Relaxed structures: MgZn3O4

In MgZn3O4, every Mg atom was replaced by Cu, Cd or Sn. Each began in the structure of MgZn3O4, and the atoms and the lattice relaxed within its symmetry.

CdZn3O4 (P3m1), held on the lattice of MgZn3O4, relaxed in PBEsol (VASP):
{"group": "P3m1", "cell": {"a": 3.251, "c": 10.365}, "sites": [["Cd", "1b", "1/3", "2/3", 0.0065], ["O", "1b", "1/3", "2/3", 0.2136], ["O", "1b", "1/3", "2/3", 0.6836], ["O", "1c", "2/3", "1/3", 0.4481], ["O", "1c", "2/3", "1/3", 0.9161], ["Zn", "1b", "1/3", "2/3", 0.4978], ["Zn", "1c", "2/3", "1/3", 0.2622], ["Zn", "1c", "2/3", "1/3", 0.7327]]}
